Relaxed structures: K3LaBr6

In K3LaBr6, every La atom was replaced by Sc or Lu. Each began in the structure of K3LaBr6, and the atoms and the lattice relaxed within its symmetry.

K3LaBr6 (C2/m), relaxed in r2SCAN (our DFT code):
{"group": "C2/m", "cell": {"a": 14.084, "b": 8.353, "c": 8.202, "beta": 124.12}, "sites": [["Br", "4i", 0.2308, 0.5, 0.8696], ["Br", "8j", 0.0783, 0.2554, 0.3429], ["K", "2a", 0, 0, 0], ["K", "4i", 0.2492, 0, 0.7108], ["La", "2d", 0, 0.5, 0.5]]}

K3LaBr6 (C2/m), relaxed in PBEsol (our DFT code):
{"group": "C2/m", "cell": {"a": 13.924, "b": 8.264, "c": 8.117, "beta": 123.85}, "sites": [["Br", "4i", 0.2292, 0.5, 0.8687], ["Br", "8j", 0.0797, 0.2551, 0.345], ["K", "2a", 0, 0, 0], ["K", "4i", 0.2492, 0, 0.7108], ["La", "2d", 0, 0.5, 0.5]]}

K3LaBr6 (C2/m), relaxed in rev-vdW-DF2 (CP2K):
{"group": "C2/m", "cell": {"a": 14.026, "b": 8.28, "c": 8.228, "beta": 124.05}, "sites": [["Br", "4i", 0.2319, 0.5, 0.8698], ["Br", "8j", 0.0791, 0.2533, 0.3432], ["K", "2a", 0, 0, 0], ["K", "4i", 0.249, 0, 0.7152], ["La", "2d", 0, 0.5, 0.5]]}

K3ScBr6 (C2/m), unstable to distortion according to a learned potential, relaxed in PBEsol (our DFT code):
{"group": "C2/m", "cell": {"a": 13.186, "b": 7.793, "c": 7.938, "beta": 122.57}, "sites": [["Br", "4i", 0.2165, 0.5, 0.8326], ["Br", "8j", 0.0698, 0.2625, 0.3484], ["K", "2a", 0, 0, 0], ["K", "4i", 0.2433, 0, 0.7209], ["Sc", "2d", 0, 0.5, 0.5]]}

K3ScBr6 (C2/m), unstable to distortion according to a learned potential, relaxed in rev-vdW-DF2 (CP2K):
{"group": "C2/m", "cell": {"a": 13.249, "b": 7.795, "c": 8.026, "beta": 122.61}, "sites": [["Br", "4i", 0.2182, 0.5, 0.8326], ["Br", "8j", 0.0693, 0.2609, 0.3472], ["K", "2a", 0, 0, 0], ["K", "4i", 0.2425, 0, 0.7251], ["Sc", "2d", 0, 0.5, 0.5]]}

K3LuBr6 (C2/m), relaxed in PBEsol (our DFT code):
{"group": "C2/m", "cell": {"a": 13.407, "b": 7.95, "c": 7.998, "beta": 122.89}, "sites": [["Br", "4i", 0.2203, 0.5, 0.8441], ["Br", "8j", 0.073, 0.2596, 0.3473], ["K", "2a", 0, 0, 0], ["K", "4i", 0.2455, 0, 0.7179], ["Lu", "2d", 0, 0.5, 0.5]]}

K3LuBr6 (C2/m), relaxed in TM (VASP):
{"group": "C2/m", "cell": {"a": 13.249, "b": 7.812, "c": 8.083, "beta": 122.19}, "sites": [["Br", "4i", 0.2214, 0.5, 0.8398], ["Br", "8j", 0.0734, 0.2555, 0.346], ["K", "2a", 0, 0, 0], ["K", "4i", 0.2403, 0, 0.722], ["Lu", "2d", 0, 0.5, 0.5]]}

K3LuBr6 (C2/m), relaxed in rev-vdW-DF2 (CP2K):
{"group": "C2/m", "cell": {"a": 13.543, "b": 7.964, "c": 8.091, "beta": 123.49}, "sites": [["Br", "4i", 0.2233, 0.5, 0.8461], ["Br", "8j", 0.072, 0.2588, 0.3459], ["K", "2a", 0, 0, 0], ["K", "4i", 0.2463, 0, 0.7225], ["Lu", "2d", 0, 0.5, 0.5]]}

K3LuBr6 (C2/m), held on the lattice of K3LaBr6, relaxed in r2SCAN (our DFT code):
{"group": "C2/m", "cell": {"a": 14.081, "b": 8.353, "c": 8.202, "beta": 124.1}, "sites": [["Br", "4i", 0.2179, 0.5, 0.8436], ["Br", "8j", 0.0697, 0.2669, 0.3479], ["K", "2a", 0, 0, 0], ["K", "4i", 0.2495, 0, 0.7116], ["Lu", "2d", 0, 0.5, 0.5]]}

K3LuBr6 (C2/m), held on the lattice of K3LaBr6, relaxed in PBEsol (our DFT code):
{"group": "C2/m", "cell": {"a": 13.924, "b": 8.264, "c": 8.117, "beta": 123.84}, "sites": [["Br", "4i", 0.2166, 0.5, 0.8448], ["Br", "8j", 0.0716, 0.2663, 0.3501], ["K", "2a", 0, 0, 0], ["K", "4i", 0.2498, 0, 0.7108], ["Lu", "2d", 0, 0.5, 0.5]]}

K3LuBr6 (C2/m), held on the lattice of K3LaBr6, relaxed in rev-vdW-DF2 (CP2K):
{"group": "C2/m", "cell": {"a": 14.031, "b": 8.283, "c": 8.229, "beta": 124.11}, "sites": [["Br", "4i", 0.2195, 0.5, 0.8447], ["Br", "8j", 0.0704, 0.2648, 0.348], ["K", "2a", 0, 0, 0], ["K", "4i", 0.2488, 0, 0.7158], ["Lu", "2d", 0, 0.5, 0.5]]}
